Relaxed structures: BaZrP2

In BaZrP2, a fraction x of the Zr atoms was replaced by Hf. Every composition used one cell of 12 atoms with 3 of these sites, and the atoms and the lattice relaxed.

BaZrP2 (C2/m), relaxed in r2SCAN (our DFT code):
{"group": "C2/m", "cell": {"a": 6.913, "b": 3.993, "c": 7.604, "beta": 107.66}, "sites": [["Ba", "2a", 0, 0, 0], ["P", "4i", 0.2324, 0, 0.6971], ["Zr", "2d", 0, 0.5, 0.5]]}

BaZrP2 (C2/m), relaxed in PBEsol (our DFT code):
{"group": "C2/m", "cell": {"a": 6.787, "b": 3.92, "c": 7.52, "beta": 107.51}, "sites": [["Ba", "2a", 0, 0, 0], ["P", "4i", 0.233, 0, 0.6987], ["Zr", "2d", 0, 0.5, 0.5]]}

BaZrP2 (C2/m), relaxed in vdW-DF3-opt1 (Quantum ESPRESSO):
{"group": "C2/m", "cell": {"a": 6.83, "b": 3.944, "c": 7.553, "beta": 107.54}, "sites": [["Ba", "2a", 0, 0, 0], ["P", "4i", 0.2328, 0, 0.6981], ["Zr", "2d", 0, 0.5, 0.5]]}

BaZrP2 (C2/m), relaxed in HSE06 (our DFT code):
{"group": "C2/m", "cell": {"a": 6.888, "b": 3.978, "c": 7.571, "beta": 107.67}, "sites": [["Ba", "2a", 0, 0, 0], ["P", "4i", 0.2325, 0, 0.6975], ["Zr", "2d", 0, 0.5, 0.5]]}

Ba3HfZr2P6 (C2/m), relaxed in PBEsol (our DFT code):
{"group": "C2/m", "cell": {"a": 6.776, "b": 11.739, "c": 7.51, "beta": 107.5}, "sites": [["Ba", "2a", 0, 0, 0], ["Ba", "4g", 0, 0.3326, 0], ["Hf", "2d", 0, 0.5, 0.5], ["P", "4i", 0.235, 0, 0.6983], ["P", "8j", 0.2316, 0.3344, 0.6977], ["Zr", "4h", 0, 0.1665, 0.5]]}

Ba3HfZr2P6 (C2/m), relaxed in vdW-DF3-opt1 (Quantum ESPRESSO):
{"group": "C2/m", "cell": {"a": 6.816, "b": 11.809, "c": 7.543, "beta": 107.53}, "sites": [["Ba", "2a", 0, 0, 0], ["Ba", "4g", 0, 0.3325, 0], ["Hf", "2d", 0, 0.5, 0.5], ["P", "4i", 0.235, 0, 0.6976], ["P", "8j", 0.2312, 0.3345, 0.697], ["Zr", "4h", 0, 0.1665, 0.5]]}

Ba3HfZr2P6 (C2/m), relaxed in HSE06 (our DFT code):
{"group": "C2/m", "cell": {"a": 6.881, "b": 11.922, "c": 7.563, "beta": 107.67}, "sites": [["Ba", "2a", 0, 0, 0], ["Ba", "4g", 0, 0.3328, 0], ["Hf", "2d", 0, 0.5, 0.5], ["P", "4i", 0.234, 0, 0.6972], ["P", "8j", 0.2315, 0.3341, 0.6968], ["Zr", "4h", 0, 0.1666, 0.5]]}

Ba3Hf2ZrP6 (C2/m), relaxed in PBEsol (our DFT code):
{"group": "C2/m", "cell": {"a": 6.765, "b": 11.719, "c": 7.501, "beta": 107.49}, "sites": [["Ba", "2b", 0, 0.5, 0], ["Ba", "4g", 0, 0.1659, 0], ["Hf", "4h", 0, 0.3332, 0.5], ["P", "4i", 0.2302, 0.5, 0.6967], ["P", "8j", 0.2336, 0.1677, 0.6973], ["Zr", "2c", 0, 0, 0.5]]}

Ba3Hf2ZrP6 (C2/m), relaxed in HSE06 (our DFT code):
{"group": "C2/m", "cell": {"a": 6.874, "b": 11.909, "c": 7.555, "beta": 107.67}, "sites": [["Ba", "2b", 0, 0.5, 0], ["Ba", "4g", 0, 0.1661, 0], ["Hf", "4h", 0, 0.3332, 0.5], ["P", "4i", 0.2304, 0.5, 0.6961], ["P", "8j", 0.233, 0.1675, 0.6965], ["Zr", "2c", 0, 0, 0.5]]}

BaHfP2 (C2/m), relaxed in r2SCAN (our DFT code):
{"group": "C2/m", "cell": {"a": 6.866, "b": 3.965, "c": 7.575, "beta": 107.59}, "sites": [["Ba", "2a", 0, 0, 0], ["Hf", "2d", 0, 0.5, 0.5], ["P", "4i", 0.2315, 0, 0.6946]]}

BaHfP2 (C2/m), relaxed in PBEsol (our DFT code):
{"group": "C2/m", "cell": {"a": 6.754, "b": 3.899, "c": 7.492, "beta": 107.47}, "sites": [["Ba", "2a", 0, 0, 0], ["Hf", "2d", 0, 0.5, 0.5], ["P", "4i", 0.2322, 0, 0.6964]]}

BaHfP2 (C2/m), relaxed in vdW-DF3-opt1 (Quantum ESPRESSO):
{"group": "C2/m", "cell": {"a": 6.788, "b": 3.919, "c": 7.523, "beta": 107.49}, "sites": [["Ba", "2a", 0, 0, 0], ["Hf", "2d", 0, 0.5, 0.5], ["P", "4i", 0.2319, 0, 0.6955]]}

BaHfP2 (C2/m), relaxed in HSE06 (our DFT code):
{"group": "C2/m", "cell": {"a": 6.867, "b": 3.965, "c": 7.548, "beta": 107.66}, "sites": [["Ba", "2a", 0, 0, 0], ["Hf", "2d", 0, 0.5, 0.5], ["P", "4i", 0.232, 0, 0.6959]]}
